Relaxed structures: Mg3La3Pt2Pd

Biaxial strain was applied to Mg3La3Pt2Pd in the (0001) plane. Positive strain is tensile. Indices refer to the conventional cell of the ordered crystal (P-62m). The atoms and the rest of the lattice relaxed, so that the only stress is the imposed one.

Mg3La3Pt2Pd (P-62m), relaxed in PBEsol (VASP):
{"group": "P-62m", "cell": {"a": 7.602, "c": 4.109}, "sites": [["La", "3f", 0, 0.4182, 0], ["Mg", "3g", 0, 0.7619, 0.5], ["Pd", "1a", 0, 0, 0], ["Pt", "2d", "1/3", "2/3", 0.5]]}

Mg3La3Pt2Pd (P-62m), relaxed in MS1 (VASP):
{"group": "P-62m", "cell": {"a": 7.659, "c": 4.136}, "sites": [["La", "3f", 0, 0.4193, 0], ["Mg", "3g", 0, 0.7631, 0.5], ["Pd", "1a", 0, 0, 0], ["Pt", "2d", "1/3", "2/3", 0.5]]}

Mg3La3Pt2Pd (P-62m), -1% biaxial strain in the (0001) plane, relaxed in r2SCAN (VASP):
{"group": "P-62m", "cell": {"a": 7.626, "c": 4.188}, "sites": [["La", "3f", 0, 0.4194, 0], ["Mg", "3g", 0, 0.7644, 0.5], ["Pd", "1a", 0, 0, 0], ["Pt", "2d", "1/3", "2/3", 0.5]]}

Mg3La3Pt2Pd (P-62m), -1% biaxial strain in the (0001) plane, relaxed in PBEsol (VASP):
{"group": "P-62m", "cell": {"a": 7.526, "c": 4.158}, "sites": [["La", "3f", 0, 0.4181, 0], ["Mg", "3g", 0, 0.7616, 0.5], ["Pd", "1a", 0, 0, 0], ["Pt", "2d", "1/3", "2/3", 0.5]]}

Mg3La3Pt2Pd (P-62m), -1% biaxial strain in the (0001) plane, relaxed in MS1 (VASP):
{"group": "P-62m", "cell": {"a": 7.583, "c": 4.184}, "sites": [["La", "3f", 0, 0.419, 0], ["Mg", "3g", 0, 0.7626, 0.5], ["Pd", "1a", 0, 0, 0], ["Pt", "2d", "1/3", "2/3", 0.5]]}

Mg3La3Pt2Pd (P-62m), -0.5% biaxial strain in the (0001) plane, relaxed in r2SCAN (VASP):
{"group": "P-62m", "cell": {"a": 7.665, "c": 4.164}, "sites": [["La", "3f", 0, 0.4196, 0], ["Mg", "3g", 0, 0.7648, 0.5], ["Pd", "1a", 0, 0, 0], ["Pt", "2d", "1/3", "2/3", 0.5]]}

Mg3La3Pt2Pd (P-62m), -0.5% biaxial strain in the (0001) plane, relaxed in PBEsol (VASP):
{"group": "P-62m", "cell": {"a": 7.564, "c": 4.133}, "sites": [["La", "3f", 0, 0.4181, 0], ["Mg", "3g", 0, 0.7617, 0.5], ["Pd", "1a", 0, 0, 0], ["Pt", "2d", "1/3", "2/3", 0.5]]}

Mg3La3Pt2Pd (P-62m), -0.5% biaxial strain in the (0001) plane, relaxed in MS1 (VASP):
{"group": "P-62m", "cell": {"a": 7.621, "c": 4.16}, "sites": [["La", "3f", 0, 0.4191, 0], ["Mg", "3g", 0, 0.7629, 0.5], ["Pd", "1a", 0, 0, 0], ["Pt", "2d", "1/3", "2/3", 0.5]]}

Mg3La3Pt2Pd (P-62m), +0.5% biaxial strain in the (0001) plane, relaxed in r2SCAN (VASP):
{"group": "P-62m", "cell": {"a": 7.742, "c": 4.116}, "sites": [["La", "3f", 0, 0.4201, 0], ["Mg", "3g", 0, 0.7655, 0.5], ["Pd", "1a", 0, 0, 0], ["Pt", "2d", "1/3", "2/3", 0.5]]}

Mg3La3Pt2Pd (P-62m), +0.5% biaxial strain in the (0001) plane, relaxed in PBEsol (VASP):
{"group": "P-62m", "cell": {"a": 7.64, "c": 4.085}, "sites": [["La", "3f", 0, 0.4182, 0], ["Mg", "3g", 0, 0.762, 0.5], ["Pd", "1a", 0, 0, 0], ["Pt", "2d", "1/3", "2/3", 0.5]]}

Mg3La3Pt2Pd (P-62m), +0.5% biaxial strain in the (0001) plane, relaxed in MS1 (VASP):
{"group": "P-62m", "cell": {"a": 7.698, "c": 4.113}, "sites": [["La", "3f", 0, 0.4194, 0], ["Mg", "3g", 0, 0.7634, 0.5], ["Pd", "1a", 0, 0, 0], ["Pt", "2d", "1/3", "2/3", 0.5]]}

Mg3La3Pt2Pd (P-62m), +1% biaxial strain in the (0001) plane, relaxed in r2SCAN (VASP):
{"group": "P-62m", "cell": {"a": 7.78, "c": 4.093}, "sites": [["La", "3f", 0, 0.4204, 0], ["Mg", "3g", 0, 0.7658, 0.5], ["Pd", "1a", 0, 0, 0], ["Pt", "2d", "1/3", "2/3", 0.5]]}

Mg3La3Pt2Pd (P-62m), +1% biaxial strain in the (0001) plane, relaxed in PBEsol (VASP):
{"group": "P-62m", "cell": {"a": 7.678, "c": 4.06}, "sites": [["La", "3f", 0, 0.4184, 0], ["Mg", "3g", 0, 0.7621, 0.5], ["Pd", "1a", 0, 0, 0], ["Pt", "2d", "1/3", "2/3", 0.5]]}

Mg3La3Pt2Pd (P-62m), +1% biaxial strain in the (0001) plane, relaxed in MS1 (VASP):
{"group": "P-62m", "cell": {"a": 7.736, "c": 4.09}, "sites": [["La", "3f", 0, 0.4197, 0], ["Mg", "3g", 0, 0.7637, 0.5], ["Pd", "1a", 0, 0, 0], ["Pt", "2d", "1/3", "2/3", 0.5]]}

Mg3La3Pt2Pd (P-62m), +1% biaxial strain in the (0001) plane, other dimensions held, relaxed in r2SCAN (VASP):
{"group": "P-62m", "cell": {"a": 7.78, "c": 4.14}, "sites": [["La", "3f", 0, 0.4202, 0], ["Mg", "3g", 0, 0.7659, 0.5], ["Pd", "1a", 0, 0, 0], ["Pt", "2d", "1/3", "2/3", 0.5]]}

Mg3La3Pt2Pd (P-62m), +1% biaxial strain in the (0001) plane, other dimensions held, relaxed in PBEsol (VASP):
{"group": "P-62m", "cell": {"a": 7.678, "c": 4.109}, "sites": [["La", "3f", 0, 0.4184, 0], ["Mg", "3g", 0, 0.7623, 0.5], ["Pd", "1a", 0, 0, 0], ["Pt", "2d", "1/3", "2/3", 0.5]]}

Mg3La3Pt2Pd (P-62m), +1% biaxial strain in the (0001) plane, other dimensions held, relaxed in MS1 (VASP):
{"group": "P-62m", "cell": {"a": 7.736, "c": 4.136}, "sites": [["La", "3f", 0, 0.4197, 0], ["Mg", "3g", 0, 0.7638, 0.5], ["Pd", "1a", 0, 0, 0], ["Pt", "2d", "1/3", "2/3", 0.5]]}
